Relaxed structures: Ba2PdGa2

Films of Ba2PdGa2 were cut with (001) or (010) faces. Each has the bulk's composition, and bare surfaces. Indices refer to the conventional cell of the ordered crystal (C2/m). The in-plane lattice was held at the bulk's, and all atoms relaxed.

The (001) surface of Ba2PdGa2 (C2/m), 10.6 Å film, relaxed in PBEsol (GPAW):
10
Lattice="4.3469 0 0 -2.1734 6.1699 0 0 0 21.1308" pbc="T T F"
Ba 0 0.791 6.387
Ga 2.173 3.317 6.783
Pd 2.173 1.804 8.792
Ba 0 4.565 8.93
Ga 0 1.238 9.988
Ga 2.173 2.914 11.143
Ba 0 5.757 12.201
Pd 0 2.348 12.339
Ga 0 0.835 14.347
Ba 2.173 3.361 14.744

The (010) surface of Ba2PdGa2 (C2/m), 8.6 Å film, relaxed in PBEsol (GPAW):
40
Lattice="11.76 -0.0742 0 -5.4567 11.068 0 0 0 19.4477" pbc="T T F"
Ba 2.752 3.125 6.166
Ba 3.551 7.868 6.166
Ga 7.15 0.083 6.341
Ga -0.847 10.911 6.341
Ba 7.215 4.986 6.498
Ba -0.912 6.007 6.498
Ga -0.764 2.561 6.629
Ga 7.067 8.433 6.629
Pd 8.563 2.101 6.718
Pd -2.26 8.893 6.718
Ga 4.497 5.369 8.175
Ga 1.806 5.625 8.175
Pd 0.448 3.413 8.567
Pd 5.855 7.581 8.567
Ba 1.945 0.024 8.709
Ba 4.358 10.97 8.709
Ba 6.068 1.979 8.794
Ga 9.369 3.355 8.79
Ga -3.066 7.639 8.79
Ba 0.235 9.015 8.794
Ga -0.338 2.105 10.658
Ba 2.963 3.481 10.653
Ba 7.087 5.436 10.738
Ba -0.783 5.558 10.738
Ba 3.34 7.513 10.653
Ga 6.641 8.889 10.658
Pd 8.583 2.047 10.881
Pd -2.28 8.947 10.881
Ga 4.534 0.091 11.273
Ga 1.769 10.903 11.273
Pd 0.468 3.359 12.729
Pd 5.835 7.635 12.729
Ga 9.796 2.899 12.819
Ga -3.492 8.095 12.819
Ba 1.817 0.473 12.95
Ba 4.487 10.52 12.95
Ga 1.882 5.377 13.107
Ga 4.422 5.617 13.107
Ba 6.279 2.334 13.282
Ba 0.024 8.659 13.282
